Relaxed structures: Ba3B2Ti3O12

In Ba3B2Ti3O12, every Ti atom was replaced by Sn or Hf. Each began in the structure of Ba3B2Ti3O12, and the atoms and the lattice relaxed within its symmetry.

Ba3B2Ti3O12 (P-62m), relaxed in r2SCAN+D3(BJ)-ATM:
{"group": "P-62m", "cell": {"a": 8.781, "c": 3.805}, "sites": [["B", "2d", "1/3", "2/3", 0.5], ["Ba", "3f", 0, 0.4041, 0], ["O", "3f", 0, 0.7361, 0], ["O", "3g", 0, 0.1857, 0.5], ["O", "6k", 0.1857, 0.6813, 0.5], ["Ti", "3g", 0, 0.7657, 0.5]]}

Ba3B2Sn3O12 (P-62m), unstable to distortion according to a learned potential, relaxed in PBEsol:
{"group": "P-62m", "cell": {"a": 8.917, "c": 4.011}, "sites": [["B", "2d", "1/3", "2/3", 0.5], ["Ba", "3f", 0, 0.4061, 0], ["O", "3f", 0, 0.7198, 0], ["O", "3g", 0, 0.208, 0.5], ["O", "6k", 0.1717, 0.65, 0.5], ["Sn", "3g", 0, 0.7562, 0.5]]}

Ba3B2Hf3O12 (P-62m), relaxed in PBEsol:
{"group": "P-62m", "cell": {"a": 8.98, "c": 4.03}, "sites": [["B", "2d", "1/3", "2/3", 0.5], ["Ba", "3f", 0, 0.4081, 0], ["Hf", "3g", 0, 0.7564, 0.5], ["O", "3f", 0, 0.7224, 0], ["O", "3g", 0, 0.2031, 0.5], ["O", "6k", 0.1754, 0.6554, 0.5]]}

Ba3B2Hf3O12 (P-62m), relaxed in r2SCAN+D3(BJ)-ATM:
{"group": "P-62m", "cell": {"a": 9.001, "c": 4.043}, "sites": [["B", "2d", "1/3", "2/3", 0.5], ["Ba", "3f", 0, 0.4064, 0], ["Hf", "3g", 0, 0.7567, 0.5], ["O", "3f", 0, 0.7243, 0], ["O", "3g", 0, 0.2017, 0.5], ["O", "6k", 0.1779, 0.6592, 0.5]]}

Ba3B2Sn3O12 (P-62m), held on the lattice of Ba3B2Ti3O12, relaxed in r2SCAN:
{"group": "P-62m", "cell": {"a": 8.799, "c": 3.814}, "sites": [["B", "2d", "1/3", "2/3", 0.5], ["Ba", "3f", 0, 0.4077, 0], ["O", "3f", 0, 0.7205, 0], ["O", "3g", 0, 0.2055, 0.5], ["O", "6k", 0.1767, 0.661, 0.5], ["Sn", "3g", 0, 0.7591, 0.5]]}

Ba3B2Sn3O12 (P-62m), held on the lattice of Ba3B2Ti3O12, relaxed in PBEsol:
{"group": "P-62m", "cell": {"a": 8.755, "c": 3.798}, "sites": [["B", "2d", "1/3", "2/3", 0.5], ["Ba", "3f", 0, 0.4088, 0], ["O", "3f", 0, 0.717, 0], ["O", "3g", 0, 0.2085, 0.5], ["O", "6k", 0.1732, 0.6554, 0.5], ["Sn", "3g", 0, 0.7591, 0.5]]}
